Relaxed structures: Sr5Ge3

In Sr5Ge3, one Ge atom in 12 (9-fold site) was replaced by As or Sb. All runs used one cell of 32 atoms, in which the atoms and the lattice relaxed.

Sr5Ge3 (I4/mcm), relaxed in HISS:
{"group": "I4/mcm", "cell": {"a": 8.172, "c": 15.804}, "sites": [["Ge", "4a", 0, 0, 0.25], ["Ge", "8h", 0.1125, 0.3875, 0], ["Sr", "4c", 0, 0, 0], ["Sr", "16l", 0.1802, 0.3198, 0.3617]]}

As substituting for Ge (9-fold site) in Sr5Ge3 (I4/mcm), 1 in 12, relaxed in r2SCAN:
{"group": "Amm2", "cell": {"a": 11.519, "b": 15.795, "c": 11.505}, "sites": [["As", "2a", 0, 0, 0.3643], ["Ge", "2a", 0, 0, 0.1385], ["Ge", "2b", 0.5, 0, 0.6361], ["Ge", "2b", 0.5, 0, 0.8637], ["Ge", "4c", 0.1133, 0, 0.751], ["Ge", "4c", 0.386, 0, 0.2491], ["Ge", "8f", 0.2482, 0.2483, 0.4994], ["Sr", "4c", 0.2514, 0, 0.5009], ["Sr", "4c", 0.2515, 0, 0.999], ["Sr", "4d", 0, 0.1405, 0.5743], ["Sr", "4d", 0, 0.1417, 0.929], ["Sr", "4e", 0.5, 0.1398, 0.4282], ["Sr", "4e", 0.5, 0.1408, 0.0707], ["Sr", "8f", 0.1799, 0.141, 0.2488], ["Sr", "8f", 0.3215, 0.1398, 0.75]]}

As substituting for Ge (9-fold site) in Sr5Ge3 (I4/mcm), 1 in 12, relaxed in PBEsol (doubtful: it relaxed to a cell whose proportions differ from the given one's by over 8%):
{"group": "Amm2", "cell": {"a": 11.375, "b": 15.629, "c": 11.357}, "sites": [["As", "2a", 0, 0, 0.3651], ["Ge", "2a", 0, 0, 0.1376], ["Ge", "2b", 0.5, 0, 0.6356], ["Ge", "2b", 0.5, 0, 0.8642], ["Ge", "4c", 0.1137, 0, 0.7509], ["Ge", "4c", 0.3859, 0, 0.249], ["Ge", "8f", 0.2483, 0.2484, 0.4996], ["Sr", "4c", 0.2515, 0, 0.5008], ["Sr", "4c", 0.2515, 0, 0.999], ["Sr", "4d", 0, 0.1417, 0.5746], ["Sr", "4d", 0, 0.143, 0.9285], ["Sr", "4e", 0.5, 0.1413, 0.4273], ["Sr", "4e", 0.5, 0.1424, 0.0715], ["Sr", "8f", 0.1786, 0.142, 0.249], ["Sr", "8f", 0.3225, 0.1414, 0.75]]}

As substituting for Ge (9-fold site) in Sr5Ge3 (I4/mcm), 1 in 12, relaxed in HSE06:
{"group": "Amm2", "cell": {"a": 11.542, "b": 15.839, "c": 11.53}, "sites": [["As", "2a", 0, 0, 0.3642], ["Ge", "2a", 0, 0, 0.1389], ["Ge", "2b", 0.5, 0, 0.6361], ["Ge", "2b", 0.5, 0, 0.8636], ["Ge", "4c", 0.1134, 0, 0.7511], ["Ge", "4c", 0.3859, 0, 0.249], ["Ge", "8f", 0.248, 0.2483, 0.4994], ["Sr", "4c", 0.2511, 0, 0.5008], ["Sr", "4c", 0.2515, 0, 0.999], ["Sr", "4d", 0, 0.1403, 0.5746], ["Sr", "4d", 0, 0.1416, 0.9288], ["Sr", "4e", 0.5, 0.1395, 0.4281], ["Sr", "4e", 0.5, 0.1406, 0.0708], ["Sr", "8f", 0.1799, 0.1409, 0.2489], ["Sr", "8f", 0.3216, 0.1396, 0.75]]}

As substituting for Ge (9-fold site) in Sr5Ge3 (I4/mcm), 1 in 12, relaxed in HISS:
{"group": "Amm2", "cell": {"a": 11.522, "b": 15.81, "c": 11.51}, "sites": [["As", "2a", 0, 0, 0.3636], ["Ge", "2a", 0, 0, 0.1396], ["Ge", "2b", 0.5, 0, 0.6367], ["Ge", "2b", 0.5, 0, 0.863], ["Ge", "4c", 0.1128, 0, 0.7511], ["Ge", "4c", 0.3865, 0, 0.2491], ["Ge", "8f", 0.248, 0.2482, 0.4993], ["Sr", "4c", 0.251, 0, 0.5008], ["Sr", "4c", 0.2514, 0, 0.9991], ["Sr", "4d", 0, 0.14, 0.5743], ["Sr", "4d", 0, 0.1413, 0.9291], ["Sr", "4e", 0.5, 0.1391, 0.4285], ["Sr", "4e", 0.5, 0.1402, 0.0704], ["Sr", "8f", 0.1804, 0.1406, 0.2488], ["Sr", "8f", 0.3212, 0.1392, 0.75]]}

Sb substituting for Ge (9-fold site) in Sr5Ge3 (I4/mcm), 1 in 12, relaxed in r2SCAN:
{"group": "Amm2", "cell": {"a": 11.579, "b": 15.864, "c": 11.567}, "sites": [["Ge", "2a", 0, 0, 0.1299], ["Ge", "2b", 0.5, 0, 0.6373], ["Ge", "2b", 0.5, 0, 0.8639], ["Ge", "4c", 0.1133, 0, 0.7507], ["Ge", "4c", 0.3864, 0, 0.2495], ["Ge", "8f", 0.25, 0.2489, 0.4995], ["Sb", "2a", 0, 0, 0.3653], ["Sr", "4c", 0.2516, 0, 0.9986], ["Sr", "4c", 0.2557, 0, 0.5033], ["Sr", "4d", 0, 0.1416, 0.9278], ["Sr", "4d", 0, 0.1433, 0.5793], ["Sr", "4e", 0.5, 0.1401, 0.0706], ["Sr", "4e", 0.5, 0.1402, 0.4282], ["Sr", "8f", 0.1842, 0.1426, 0.2464], ["Sr", "8f", 0.3222, 0.1392, 0.751]]}

Sb substituting for Ge (9-fold site) in Sr5Ge3 (I4/mcm), 1 in 12, relaxed in PBEsol (doubtful: it relaxed to a cell whose proportions differ from the given one's by over 8%):
{"group": "Amm2", "cell": {"a": 11.433, "b": 15.696, "c": 11.414}, "sites": [["Ge", "2a", 0, 0, 0.1289], ["Ge", "2b", 0.5, 0, 0.6371], ["Ge", "2b", 0.5, 0, 0.8646], ["Ge", "4c", 0.1135, 0, 0.7507], ["Ge", "4c", 0.3862, 0, 0.2494], ["Ge", "8f", 0.2501, 0.2488, 0.4995], ["Sb", "2a", 0, 0, 0.3665], ["Sr", "4c", 0.2516, 0, 0.9986], ["Sr", "4c", 0.256, 0, 0.5032], ["Sr", "4d", 0, 0.1432, 0.9272], ["Sr", "4d", 0, 0.1447, 0.5797], ["Sr", "4e", 0.5, 0.1416, 0.0715], ["Sr", "4e", 0.5, 0.1417, 0.4272], ["Sr", "8f", 0.1827, 0.1436, 0.2465], ["Sr", "8f", 0.323, 0.1407, 0.751]]}

Sb substituting for Ge (9-fold site) in Sr5Ge3 (I4/mcm), 1 in 12, relaxed in HSE06:
{"group": "Amm2", "cell": {"a": 11.6, "b": 15.907, "c": 11.591}, "sites": [["Ge", "2a", 0, 0, 0.1303], ["Ge", "2b", 0.5, 0, 0.6373], ["Ge", "2b", 0.5, 0, 0.8638], ["Ge", "4c", 0.1133, 0, 0.7508], ["Ge", "4c", 0.3863, 0, 0.2495], ["Ge", "8f", 0.2497, 0.2488, 0.4994], ["Sb", "2a", 0, 0, 0.3652], ["Sr", "4c", 0.2516, 0, 0.9986], ["Sr", "4c", 0.2553, 0, 0.5032], ["Sr", "4d", 0, 0.1415, 0.9277], ["Sr", "4d", 0, 0.143, 0.5793], ["Sr", "4e", 0.5, 0.1399, 0.0708], ["Sr", "4e", 0.5, 0.14, 0.4281], ["Sr", "8f", 0.1841, 0.1424, 0.2465], ["Sr", "8f", 0.3222, 0.139, 0.7509]]}

Sb substituting for Ge (9-fold site) in Sr5Ge3 (I4/mcm), 1 in 12, relaxed in HISS:
{"group": "Amm2", "cell": {"a": 11.581, "b": 15.88, "c": 11.573}, "sites": [["Ge", "2a", 0, 0, 0.1308], ["Ge", "2b", 0.5, 0, 0.6378], ["Ge", "2b", 0.5, 0, 0.8632], ["Ge", "4c", 0.1127, 0, 0.7508], ["Ge", "4c", 0.3869, 0, 0.2495], ["Ge", "8f", 0.2497, 0.2489, 0.4994], ["Sb", "2a", 0, 0, 0.3646], ["Sr", "4c", 0.2516, 0, 0.9986], ["Sr", "4c", 0.2552, 0, 0.5032], ["Sr", "4d", 0, 0.1411, 0.928], ["Sr", "4d", 0, 0.1427, 0.5791], ["Sr", "4e", 0.5, 0.1395, 0.0704], ["Sr", "4e", 0.5, 0.1396, 0.4285], ["Sr", "8f", 0.1847, 0.1422, 0.2464], ["Sr", "8f", 0.3219, 0.1386, 0.751]]}
